Relaxed structures: Co3Ni2O8

One point defect at a time was put into Co3Ni2O8: O vacancy (next to 3 Co); O vacancy (next to 2 Co and 1 Ni); Ni vacancy. The perfect cell has 26 atoms. Its lattice was held, and the atoms relaxed.

Co3Ni2O8 (C2/m), spin-polarized, relaxed in PBEsol:
{"group": "C2/m", "cell": {"a": 8.944, "b": 5.543, "c": 4.786, "beta": 96.21}, "sites": [["Co", "2a", 0, 0, 0], ["Co", "4h", 0, 0.252, 0.5], ["Ni", "4i", 0.2148, 0.5, 0.0545], ["O", "4i", 0.1027, 0.5, 0.3615], ["O", "4i", 0.1058, 0, 0.3521], ["O", "8j", 0.1243, 0.2303, 0.8485]]}

A neutral O vacancy (next to 3 Co) in Co3Ni2O8 (C2/m), 26-atom cell, spin-polarized, relaxed in PBEsol (doubtful):
25
Lattice="0 -5.5427 0 3.8776 2.7714 4.8198 -5.065 2.7714 4.6773" pbc="T T T"
Co 0.033 0 0.099
O 0.803 -2.771 1.822
Co -0.323 -4.124 2.33
Co -0.323 -1.419 2.33
O -1.407 -2.771 2.95
O -1.263 0 3.014
O -3.872 -1.479 4.016
O 0.61 -1.263 4.004
O 0.61 1.263 4.004
O -3.872 1.479 4.016
Ni -2.509 -2.771 4.48
Ni 2.004 0 4.539
Co -0.588 0 4.726
Ni -3.157 0 4.964
Ni 1.261 2.771 5.026
O -1.793 -1.279 5.448
O -1.793 1.279 5.448
O 2.718 -1.491 5.53
O 2.718 1.491 5.53
O 0.123 0 6.42
O 0.122 2.771 6.507
Co -0.891 1.403 7.151
Co -0.891 4.14 7.151
O -2.014 2.771 7.66
O -1.889 0 7.864

A neutral O vacancy (next to 2 Co and 1 Ni) in Co3Ni2O8 (C2/m), 26-atom cell, spin-polarized, relaxed in r2SCAN:
25
Lattice="0 -5.5614 0 3.9293 2.7807 4.8197 -5.1291 2.7807 4.6744" pbc="T T T"
O 0.726 -2.781 1.733
O 0.761 0 1.665
Co -0.267 -4.158 2.368
Co -0.267 -1.403 2.368
O -1.248 -2.781 3.046
O -1.324 0 3.038
O -3.953 -1.503 3.945
O -3.953 1.503 3.945
O 0.646 -1.239 4.059
O 0.646 1.239 4.059
Ni -2.531 -2.781 4.451
Ni 1.937 0 4.642
Co -0.61 0 4.737
Co 3.906 -2.781 4.796
Ni -3.234 0 4.966
Ni 1.292 2.781 5.091
O -1.823 -1.293 5.449
O -1.823 1.293 5.449
O 2.733 -1.456 5.516
O 2.733 1.456 5.516
O 0.134 0 6.413
O 0.06 2.781 6.507
Co -0.873 -1.37 7.1
Co -0.873 1.37 7.1
O -1.95 0 7.775

A neutral O vacancy (next to 2 Co and 1 Ni) in Co3Ni2O8 (C2/m), 26-atom cell, spin-polarized, relaxed in PBEsol:
25
Lattice="0 -5.5427 0 3.8776 2.7714 4.8198 -5.065 2.7714 4.6773" pbc="T T T"
O 0.72 -2.771 1.735
O 0.757 0 1.663
Co -0.271 -4.146 2.372
Co -0.271 -1.397 2.372
O -1.266 -2.771 3.037
O -1.319 0 3.053
O -3.894 -1.494 3.945
O -3.894 1.494 3.945
O 0.64 -1.248 4.06
O 0.64 1.248 4.06
Ni -2.505 -2.771 4.457
Ni 1.922 0 4.638
Co -0.611 0 4.747
Co 3.856 -2.771 4.797
Ni -3.194 0 4.976
Ni 1.289 2.771 5.075
O 2.685 -1.459 5.518
O -1.811 -1.299 5.458
O -1.811 1.299 5.458
O 2.685 1.459 5.518
O 0.141 0 6.394
O 0.082 2.771 6.505
Co -0.855 -1.379 7.099
Co -0.855 1.379 7.099
O -1.935 0 7.788

A neutral Ni vacancy in Co3Ni2O8 (C2/m), 26-atom cell, spin-polarized, relaxed in r2SCAN (doubtful):
25
Lattice="0 -5.5614 0 3.9293 2.7807 4.8197 -5.1291 2.7807 4.6744" pbc="T T T"
Co -0.022 0 0.036
O 0.63 -2.781 1.705
O 0.719 0 1.733
Co -0.365 -4.156 2.37
Co -0.365 -1.406 2.37
O -1.391 -2.781 2.964
O -1.352 0 3.1
O -3.928 -1.501 4.01
O 0.498 -1.368 4.043
O 0.498 1.368 4.043
O -3.928 1.501 4.01
Ni -2.495 -2.781 4.476
Co -0.459 0 4.742
Ni -3.197 0 5.006
Ni 1.361 2.781 4.963
O -1.745 -1.264 5.447
O -1.745 1.264 5.447
O 2.727 -1.567 5.5
O 2.727 1.567 5.5
O 0.164 0 6.464
O 0.172 2.781 6.488
Co -0.86 1.422 7.129
Co -0.86 4.139 7.129
O -1.879 2.781 7.674
O -1.917 0 7.797

A neutral Ni vacancy in Co3Ni2O8 (C2/m), 26-atom cell, spin-polarized, relaxed in PBEsol:
25
Lattice="0 -5.5427 0 3.8776 2.7714 4.8198 -5.065 2.7714 4.6773" pbc="T T T"
Co -0.046 0 0.042
O 0.632 -2.771 1.701
O 0.691 0 1.724
Co -0.38 -4.134 2.373
Co -0.38 -1.409 2.373
O -1.42 -2.771 2.951
O -1.342 0 3.118
O -3.853 -1.502 4.012
O 0.523 -1.369 4.03
O 0.523 1.369 4.03
O -3.853 1.502 4.012
Ni -2.5 -2.771 4.496
Co -0.46 0 4.731
Ni -3.158 0 4.994
Ni 1.289 2.771 5.007
O -1.737 -1.282 5.438
O -1.737 1.282 5.438
O 2.652 -1.555 5.528
O 2.652 1.555 5.528
O 0.181 0 6.432
O 0.266 2.771 6.562
Co -0.843 1.414 7.103
Co -0.843 4.129 7.103
O -1.831 2.771 7.653
O -1.859 0 7.808
